Relaxed structures: Zr3N4

In Zr3N4, one Zr atom in 12 was replaced by Sr or Ru. All runs used one cell of 28 atoms, in which the atoms and the lattice relaxed.

Zr3N4 (I-43d), relaxed in SG4 (VASP):
{"group": "I-43d", "cell": {"a": 6.697}, "sites": [["N", "16c", 0.0713, 0.4287, 0.5713], ["Zr", "12b", 0, 0.25, 0.875]]}

Zr3N4 (I-43d), relaxed in r2SCAN+D3(BJ)-ATM (our DFT code):
{"group": "I-43d", "cell": {"a": 6.758}, "sites": [["N", "16c", 0.0656, 0.4344, 0.5656], ["Zr", "12b", 0, 0.25, 0.875]]}

Sr substituting for Zr in Zr3N4 (I-43d), 1 in 12, relaxed in r2SCAN (our DFT code):
{"group": "P-4", "cell": {"a": 6.843, "c": 6.815}, "sites": [["N", "4h", 0.065, 0.806, 0.1792], ["N", "4h", 0.0724, 0.6572, 0.5605], ["N", "4h", 0.1876, 0.4359, 0.9394], ["N", "4h", 0.3188, 0.4324, 0.3079], ["Sr", "1b", 0, 0, 0.5], ["Zr", "1c", 0.5, 0.5, 0], ["Zr", "2g", 0, 0.5, 0.253], ["Zr", "4h", 0.1279, 0.748, 0.8753], ["Zr", "4h", 0.252, 0.3773, 0.6267]]}

Sr substituting for Zr in Zr3N4 (I-43d), 1 in 12, relaxed in PBEsol (our DFT code):
{"group": "P-4", "cell": {"a": 6.771, "c": 6.756}, "sites": [["N", "4h", 0.0699, 0.8103, 0.182], ["N", "4h", 0.0751, 0.6552, 0.5562], ["N", "4h", 0.183, 0.4319, 0.9431], ["N", "4h", 0.3223, 0.4283, 0.3039], ["Sr", "1b", 0, 0, 0.5], ["Zr", "1c", 0.5, 0.5, 0], ["Zr", "2g", 0, 0.5, 0.2509], ["Zr", "4h", 0.1266, 0.7481, 0.8741], ["Zr", "4h", 0.2528, 0.3752, 0.6264]]}

Sr substituting for Zr in Zr3N4 (I-43d), 1 in 12, relaxed in SG4 (VASP):
{"group": "P-4", "cell": {"a": 6.763, "c": 6.747}, "sites": [["N", "4h", 0.0711, 0.811, 0.1823], ["N", "4h", 0.0756, 0.6544, 0.5555], ["N", "4h", 0.1822, 0.4313, 0.9438], ["N", "4h", 0.3229, 0.4275, 0.3031], ["Sr", "1b", 0, 0, 0.5], ["Zr", "1c", 0.5, 0.5, 0], ["Zr", "2g", 0, 0.5, 0.2502], ["Zr", "4h", 0.1266, 0.7481, 0.8738], ["Zr", "4h", 0.253, 0.3746, 0.6265]]}

Sr substituting for Zr in Zr3N4 (I-43d), 1 in 12, relaxed in r2SCAN+D3(BJ)-ATM (our DFT code):
{"group": "P-4", "cell": {"a": 6.824, "c": 6.798}, "sites": [["N", "4h", 0.066, 0.8069, 0.1797], ["N", "4h", 0.0728, 0.6569, 0.5596], ["N", "4h", 0.1867, 0.4353, 0.94], ["N", "4h", 0.3193, 0.4316, 0.3072], ["Sr", "1b", 0, 0, 0.5], ["Zr", "1c", 0.5, 0.5, 0], ["Zr", "2g", 0, 0.5, 0.2523], ["Zr", "4h", 0.1275, 0.7481, 0.875], ["Zr", "4h", 0.2521, 0.3767, 0.6266]]}

Sr substituting for Zr in Zr3N4 (I-43d), 1 in 12, relaxed in HSE06 (VASP):
{"group": "P-4", "cell": {"a": 6.789, "c": 6.828}, "sites": [["N", "4h", 0.0656, 0.6472, 0.5604], ["N", "4h", 0.0668, 0.8073, 0.1808], ["N", "4h", 0.1865, 0.4344, 0.9404], ["N", "4h", 0.3199, 0.4272, 0.3079], ["Sr", "1b", 0, 0, 0.5], ["Zr", "1c", 0.5, 0.5, 0], ["Zr", "2g", 0, 0.5, 0.2533], ["Zr", "4h", 0.1246, 0.747, 0.8777], ["Zr", "4h", 0.2574, 0.3791, 0.6313]]}

Ru substituting for Zr in Zr3N4 (I-43d), 1 in 12, relaxed in r2SCAN (our DFT code):
28
Lattice="0 0 6.7299 -6.8762 0.0635 0 0.063 -6.7157 0" pbc="T T T"
N -3.818 -2.919 0.374
N -3.058 -0.364 0.374
Zr -3.407 -4.999 0.876
N -5.597 -5.392 1.306
N -1.216 -4.606 1.306
Zr -6.073 -3.257 1.79
Zr -0.803 -0.026 1.79
N -1.343 -2.107 2.016
N -5.534 -1.176 2.016
Zr -3.438 -1.642 2.413
N -2.885 -6.244 2.927
N -3.928 -3.755 2.927
Zr -5.047 -6.006 3.414
Zr -1.766 -3.993 3.414
N -0.285 -6.445 3.919
N -6.529 -3.554 3.919
N -2.189 -2.059 4.531
N -4.688 -1.224 4.531
Ru 0 -1.673 4.599
Zr -4.396 -3.278 5.018
Zr -2.48 -0.005 5.018
N -4.754 -5.425 5.487
N -2.059 -4.574 5.487
Zr 0.031 -5.031 5.944
N -6.359 -2.803 6.317
N -0.517 -0.48 6.317
Zr -1.72 -2.534 6.666
Zr -5.156 -0.75 6.666

Ru substituting for Zr in Zr3N4 (I-43d), 1 in 12, relaxed in PBEsol (our DFT code):
28
Lattice="0 0 6.6912 -6.7613 0.027 0 0.027 -6.6367 0" pbc="T T T"
N -3.829 -2.853 0.422
N -2.95 -0.427 0.422
Zr -3.376 -4.959 0.863
N -5.553 -5.389 1.245
N -1.199 -4.528 1.245
Zr -5.984 -3.24 1.77
Zr -0.795 -0.041 1.77
N -1.287 -2.136 2.046
N -5.492 -1.144 2.046
Zr -3.389 -1.64 2.427
N -2.845 -6.151 2.881
N -3.907 -3.766 2.881
Zr -5.024 -5.921 3.383
Zr -1.728 -3.997 3.383
N -0.356 -6.3 3.921
N -6.396 -3.617 3.921
N -2.172 -2.053 4.475
N -4.606 -1.227 4.475
Ru -0.009 -1.654 4.557
Zr -4.312 -3.283 4.992
Zr -2.467 0.003 4.992
N -4.635 -5.433 5.485
N -2.117 -4.484 5.485
Zr 0.005 -4.972 5.916
N -6.245 -2.784 6.25
N -0.534 -0.497 6.25
Zr -1.716 -2.493 6.637
Zr -5.063 -0.787 6.637

Ru substituting for Zr in Zr3N4 (I-43d), 1 in 12, relaxed in SG4 (VASP):
28
Lattice="0 0 6.6832 -6.7498 0.0257 0 0.0257 -6.6284 0" pbc="T T T"
N -3.831 -2.844 0.429
N -2.937 -0.433 0.429
Zr -3.371 -4.953 0.861
N -5.549 -5.389 1.237
N -1.193 -4.517 1.237
Zr -5.972 -3.237 1.766
Zr -0.796 -0.04 1.766
N -1.278 -2.139 2.053
N -5.49 -1.139 2.053
Zr -3.384 -1.639 2.427
N -2.838 -6.138 2.874
N -3.904 -3.768 2.874
Zr -5.02 -5.909 3.378
Zr -1.722 -3.997 3.378
N -0.363 -6.282 3.919
N -6.38 -3.624 3.919
N -2.173 -2.054 4.466
Ru -0.009 -1.652 4.543
N -4.595 -1.224 4.466
Zr -4.3 -3.28 4.986
Zr -2.468 0.002 4.986
N -4.62 -5.433 5.483
N -2.123 -4.474 5.483
Zr 0.004 -4.966 5.908
N -6.231 -2.777 6.237
N -0.537 -0.501 6.237
Zr -1.713 -2.489 6.63
Zr -5.055 -0.789 6.63

Ru substituting for Zr in Zr3N4 (I-43d), 1 in 12, relaxed in r2SCAN+D3(BJ)-ATM (our DFT code):
28
Lattice="0 0 6.7154 -6.8496 0.0577 0 0.0572 -6.6968 0" pbc="T T T"
N -3.816 -2.904 0.382
N -3.037 -0.375 0.382
Zr -3.398 -4.988 0.871
N -5.584 -5.386 1.294
N -1.211 -4.59 1.294
Zr -6.051 -3.252 1.784
Zr -0.801 -0.027 1.784
N -1.33 -2.11 2.021
N -5.522 -1.17 2.021
Zr -3.426 -1.64 2.414
N -2.875 -6.222 2.916
N -3.921 -3.754 2.916
Zr -5.037 -5.984 3.404
Zr -1.758 -3.993 3.404
N -0.296 -6.413 3.914
N -6.5 -3.564 3.914
N -2.186 -2.057 4.516
N -4.667 -1.222 4.516
Ru -0.001 -1.669 4.582
Zr -4.374 -3.275 5.008
Zr -2.478 -0.004 5.008
N -4.728 -5.422 5.481
N -2.068 -4.555 5.481
Zr 0.027 -5.017 5.93
N -6.334 -2.796 6.298
N -0.519 -0.483 6.298
Zr -1.717 -2.523 6.654
Zr -5.136 -0.757 6.654

Ru substituting for Zr in Zr3N4 (I-43d), 1 in 12, relaxed in HSE06 (VASP):
28
Lattice="0 0 6.6926 -6.8322 0.0569 0 0.0564 -6.6797 0" pbc="T T T"
N -3.812 -2.894 0.386
N -3.024 -0.378 0.386
Zr -3.39 -4.976 0.869
N -5.574 -5.378 1.288
N -1.205 -4.573 1.288
Zr -6.033 -3.244 1.774
Zr -0.802 -0.028 1.774
N -1.324 -2.103 2.02
N -5.512 -1.169 2.02
Zr -3.418 -1.636 2.405
N -2.872 -6.206 2.905
N -3.907 -3.746 2.905
Zr -5.026 -5.976 3.394
Zr -1.753 -3.976 3.394
N -0.296 -6.401 3.903
N -6.483 -3.551 3.903
N -2.18 -2.054 4.504
N -4.655 -1.218 4.504
Ru -0.002 -1.664 4.558
Zr -4.363 -3.267 4.99
Zr -2.473 -0.005 4.99
N -4.714 -5.407 5.465
N -2.065 -4.544 5.465
Zr 0.027 -5.004 5.906
N -6.321 -2.78 6.267
N -0.515 -0.492 6.267
Zr -1.715 -2.516 6.634
Zr -5.12 -0.756 6.634
